Computed properties of In2Ga3As2Bi3 (Imm2)

This crystal was built from In2Ga3As2Sb3 (Imm2; itself made from GaSb by substitution) by replacing Sb by Bi.

How was it computed?
VASP relaxed the cell in r2SCAN, with PBE PAW potentials (Ga_d, As, In_d, Bi_d), a 450 eV cutoff, Gaussian smearing of 0.1 eV. A copy was also relaxed with PBEsol (VASP) and the machine-learned potential SevenNet-0.

Computing times, on virtual CPUs of a shared Intel Xeon server
Method | k-points | One run
r2SCAN (VASP) | 7×7×7 | 3.6 min on 8 CPUs
PBEsol (VASP) | 7×7×7 | 3.2 min on 4 CPUs
mBEEF (VASP) | 7×7×7 | 5.9 min on 6 CPUs
SevenNet-0 | n/a | under 1 s on 1 CPU
One run is the wall time to compute the 10-atom cell from scratch, at fixed geometry with those k-points, plus any analysis of its bands, orbitals and charges, which differs between methods.

The density of states is a broadened average over interpolated bands, and can be 20% or more from the value at the Fermi level itself.

Where are the atoms?
data_In2Ga3As2Bi3
_symmetry_space_group_name_H-M 'Imm2'
_symmetry_Int_Tables_number 44
_cell_length_a 4.404
_cell_length_b 4.415
_cell_length_c 31.388
_cell_angle_alpha 90
_cell_angle_beta 90
_cell_angle_gamma 90
loop_
_atom_site_label
_atom_site_fract_x
_atom_site_fract_y
_atom_site_fract_z
Ga1 0 0 0.012
Ga2 0 0 0.1908
Ga3 0 0 0.7932
As1 0 0.5 0.0533
As2 0.5 0 0.1494
In1 0 0 0.6014
In2 0 0 0.4029
Bi1 0 0.5 0.2419
Bi2 0.5 0 0.3442
Bi3 0 0.5 0.4608

What does the calculation predict?
Formation energy (eV/atom): r2SCAN gives −0.138, PBEsol gives −0.020, SevenNet-0 gives −0.075
Volume per atom (Å³): r2SCAN gives 30.51, PBEsol gives 30.21, SevenNet-0 gives 31.69
Bulk modulus (GPa): SevenNet-0 gives 36
Density of states at E_F (states/eV per atom): r2SCAN gives 0.06, PBEsol gives 0.11

It has no band gap in r2SCAN.

What is known of its stability?
At 0 K, SevenNet-0 finds no imaginary vibration in a supercell of 40 atoms.